Relaxed structures: ZrCd

One point defect at a time was put into ZrCd: Cd-on-Zr antisite; Cd vacancy. The perfect cell has 36 atoms. Its lattice was held, and the atoms relaxed.

ZrCd (P4/nmm), relaxed in r2SCAN+rVV10:
{"group": "P4/nmm", "origin": 2, "cell": {"a": 3.102, "c": 8.934}, "sites": [["Cd", "2c", 0.25, 0.25, 0.3827], ["Zr", "2c", 0.25, 0.25, 0.8717]]}

A neutral Cd-on-Zr antisite in ZrCd (P4/nmm), 36-atom cell, relaxed in r2SCAN:
{"group": "P4mm", "cell": {"a": 9.341, "c": 9.003}, "sites": [["Cd", "1a", 0, 0, 0.3858], ["Cd", "1b", 0.5, 0.5, 0.1137], ["Cd", "1b", 0.5, 0.5, 0.6263], ["Cd", "4d", 0.1663, 0.1663, 0.6193], ["Cd", "4d", 0.3363, 0.3363, 0.3796], ["Cd", "4e", 0, 0.3341, 0.3809], ["Cd", "4f", 0.1686, 0.5, 0.6172], ["Zr", "1a", 0, 0, 0.8783], ["Zr", "4d", 0.1636, 0.1636, 0.128], ["Zr", "4d", 0.3299, 0.3299, 0.872], ["Zr", "4e", 0, 0.3335, 0.8738], ["Zr", "4f", 0.1679, 0.5, 0.1281]]}

A neutral Cd-on-Zr antisite in ZrCd (P4/nmm), 36-atom cell, relaxed in PBEsol:
{"group": "P4mm", "cell": {"a": 9.211, "c": 8.928}, "sites": [["Cd", "1a", 0, 0, 0.3848], ["Cd", "1b", 0.5, 0.5, 0.1168], ["Cd", "1b", 0.5, 0.5, 0.6269], ["Cd", "4d", 0.1666, 0.1666, 0.6193], ["Cd", "4d", 0.3361, 0.3361, 0.3792], ["Cd", "4e", 0, 0.3343, 0.3804], ["Cd", "4f", 0.1688, 0.5, 0.6182], ["Zr", "1a", 0, 0, 0.8764], ["Zr", "4d", 0.1638, 0.1638, 0.1277], ["Zr", "4d", 0.33, 0.33, 0.8732], ["Zr", "4e", 0, 0.3331, 0.8728], ["Zr", "4f", 0.1676, 0.5, 0.128]]}

A neutral Cd-on-Zr antisite in ZrCd (P4/nmm), 36-atom cell, relaxed in r2SCAN+rVV10:
{"group": "P4mm", "cell": {"a": 9.306, "c": 8.934}, "sites": [["Cd", "1a", 0, 0, 0.387], ["Cd", "1b", 0.5, 0.5, 0.1152], ["Cd", "1b", 0.5, 0.5, 0.6255], ["Cd", "4d", 0.1664, 0.1664, 0.6183], ["Cd", "4d", 0.3365, 0.3365, 0.3802], ["Cd", "4e", 0, 0.3342, 0.3821], ["Cd", "4f", 0.1686, 0.5, 0.6161], ["Zr", "1a", 0, 0, 0.8769], ["Zr", "4d", 0.1635, 0.1635, 0.1291], ["Zr", "4d", 0.3301, 0.3301, 0.8713], ["Zr", "4e", 0, 0.3336, 0.8726], ["Zr", "4f", 0.1677, 0.5, 0.1291]]}

A neutral Cd vacancy in ZrCd (P4/nmm), 36-atom cell, relaxed in r2SCAN:
{"group": "P4mm", "cell": {"a": 9.341, "c": 9.003}, "sites": [["Cd", "1a", 0, 0, 0.3805], ["Cd", "4d", 0.1672, 0.1672, 0.6179], ["Cd", "4d", 0.3373, 0.3373, 0.3873], ["Cd", "4e", 0, 0.3326, 0.3811], ["Cd", "4f", 0.1677, 0.5, 0.6168], ["Zr", "1a", 0, 0, 0.8726], ["Zr", "1b", 0.5, 0.5, 0.1226], ["Zr", "4d", 0.1664, 0.1664, 0.1255], ["Zr", "4d", 0.3332, 0.3332, 0.8723], ["Zr", "4e", 0, 0.3337, 0.8725], ["Zr", "4f", 0.1677, 0.5, 0.128]]}

A neutral Cd vacancy in ZrCd (P4/nmm), 36-atom cell, relaxed in PBEsol:
{"group": "P4mm", "cell": {"a": 9.211, "c": 8.928}, "sites": [["Cd", "1a", 0, 0, 0.38], ["Cd", "4d", 0.1672, 0.1672, 0.6185], ["Cd", "4d", 0.3368, 0.3368, 0.3866], ["Cd", "4e", 0, 0.3327, 0.3806], ["Cd", "4f", 0.1685, 0.5, 0.6174], ["Zr", "1a", 0, 0, 0.8726], ["Zr", "1b", 0.5, 0.5, 0.124], ["Zr", "4d", 0.1666, 0.1666, 0.1256], ["Zr", "4d", 0.3335, 0.3335, 0.872], ["Zr", "4e", 0, 0.3338, 0.8727], ["Zr", "4f", 0.1678, 0.5, 0.1278]]}

A neutral Cd vacancy in ZrCd (P4/nmm), 36-atom cell, relaxed in r2SCAN+rVV10:
{"group": "P4mm", "cell": {"a": 9.306, "c": 8.934}, "sites": [["Cd", "1a", 0, 0, 0.3811], ["Cd", "4d", 0.167, 0.167, 0.6168], ["Cd", "4d", 0.3379, 0.3379, 0.3888], ["Cd", "4e", 0, 0.3327, 0.382], ["Cd", "4f", 0.1672, 0.5, 0.6158], ["Zr", "1a", 0, 0, 0.8718], ["Zr", "1b", 0.5, 0.5, 0.1229], ["Zr", "4d", 0.1666, 0.1666, 0.1268], ["Zr", "4d", 0.3335, 0.3335, 0.8707], ["Zr", "4e", 0, 0.3337, 0.8715], ["Zr", "4f", 0.1679, 0.5, 0.1289]]}
